Computed properties of Hf2VNiSi4 (Pmm2)

Hf2VNiSi4 was modelled from Hf2TiNiSi4 (Pmm2; itself made from TiSi by substitution) by replacing Ti by V.

r2SCAN: meta-GGA DFT (VASP), gave the structure
PBEsol: plane-wave DFT (VASP), relaxed for itself
RPA@r2SCAN: random-phase approximation (VASP), at the r2SCAN geometry
PET-OMat-S: machine-learned potential, relaxed for itself

Computing times, on virtual CPUs of a shared Intel Xeon server
Method | k-points | One run
r2SCAN (VASP) | 10×5×8 | not given
r2SCAN (GPAW) | 10×5×8 | 3.7 min on 8 CPUs
PBEsol (VASP) | 10×5×8 | not given
MS-PBEl (VASP) | 10×5×8 | not given
RPA@r2SCAN (VASP) | n/a | not given
PET-OMat-S | n/a | under 1 s on 1 CPU
One run is the wall time to compute the 8-atom cell from scratch, at fixed geometry with those k-points, plus any analysis of its bands, orbitals and charges, which differs between methods. The RPA's time for a cell covers about twenty starts of its program, on the primitive cell and several k-meshes, which count as one run.

A machine-learned potential finds that this structure, once disturbed, distorts and gains at least 146 meV per atom. The properties listed below are for a state with no moment on Ni. The RPA's numerical error is about 5 meV per atom in a crystal with a clear gap and 15 in one without, or at times three times that, so it doesn't resolve smaller differences. Its formation energies count from magnetic elements whose own energies can be 0.1 to 0.2 eV per atom off. The density of states is a broadened average over interpolated bands, and can be 20% or more from the value at the Fermi level itself.

Orthorhombic, Pmm2 (No. 25), with a = 3.838 Å, b = 6.430 Å, c = 4.778 Å
Si 2g (0, 0.285, 0.608), 2h (1/2, 0.298, 0.998)
V 1d (1/2, 1/2, 0.465)
Ni 1b (0, 1/2, 0.035)
Hf 1c (1/2, 0, 0.595), 1a (0, 0, 0.100)

At 0 K, PET-OMat-S finds it unstable against strain.

Property | r2SCAN | PBEsol | RPA@r2SCAN | PET-OMat-S
Formation energy (eV/atom) | −0.343 | −0.442 | −0.269 | −0.365
Volume per atom (Å³) | 14.74 | 14.53 | n/a | 14.96
Density of states at E_F (states/eV per atom) | 0.47 | 0.53 | n/a | n/a

It has no band gap in r2SCAN, and the states at the Fermi level are mainly V d and Hf d.